Hf6AlGa (P-6m2)

This crystal was built from Ta3Al (Cmcm) by making a 1 + 1 superlattice of Al and Ga (001) planes (on the ordered crystal's own axes), then replacing Ta by Hf.

VASP relaxed the cell in r2SCAN, with PBE PAW potentials (Al, Ga_d, Hf_pv), a 500 eV cutoff, Gaussian smearing of 0.1 eV. A copy was also relaxed with PBEsol (VASP) and the machine-learned potential SevenNet-0.

Computing times, on virtual CPUs of a shared Intel Xeon server
Method | k-points | One run
r2SCAN (VASP) | 8×7×7 | 3.5 min on 4 CPUs
PBEsol (VASP) | 8×7×7 | 2.9 min on 2 CPUs
LAK (VASP) | 8×7×7 | 3.3 min on 8 CPUs
SevenNet-0 | n/a | under 1 s on 1 CPU
One run is the wall time to compute the 8-atom cell from scratch, at fixed geometry with those k-points, plus any analysis of its bands, orbitals and charges, which differs between methods.

Optical values are for the mean permittivity over polarisations, from direct transitions, broadened by 0.1 eV or more, and lack excitons, local fields and phonons. They have a k-mesh of their own (12×10×10), which can leave them a few per cent off. Free electrons have Gaussian fillings of 0.2 eV here, and an assumed damping of 0.1 eV. In tests on known metals, the reflectance of orange or red light was typically 5 points off, but up to 30 in coloured ones such as copper and gold. In tests on known crystals, the index and extinction at 193 nm were typically 0.1 off, and at times 0.6.

The crystal is hexagonal (P-6m2). Its primitive cell in extended XYZ format, in Å:
8
Lattice="0 0 4.9617 6.0966 -0.318 0 -2.7724 5.4391 0" pbc="T T T"
Ga 3.14 1.601 3.721
Al 0.184 3.52 1.24
Hf -1.263 4.459 3.721
Hf 4.585 0.663 1.24
Hf 0.094 1.797 3.721
Hf 3.23 3.321 1.24
Hf 1.606 0.818 1.24
Hf 1.721 4.304 3.721

Property | Method and value
Formation energy (eV/atom) | r2SCAN gives −0.237, PBEsol gives −0.246, SevenNet-0 gives −0.246
Volume per atom (Å³) | r2SCAN gives 20.02, PBEsol gives 19.53, SevenNet-0 gives 20.32
Reflectance at 589 nm (%) | r2SCAN gives 50.4, PBEsol gives 54.0
Refractive index at 589 nm | r2SCAN gives 3.08, PBEsol gives 3.25
Extinction coefficient at 193 nm | r2SCAN gives 2.12, PBEsol gives 2.20
Bulk modulus (GPa) | SevenNet-0 gives 115

It has no band gap in r2SCAN, and the states at the Fermi level are mainly Hf d.

At 0 K, PBEsol in the program GPAW finds no imaginary vibration at the zone centre.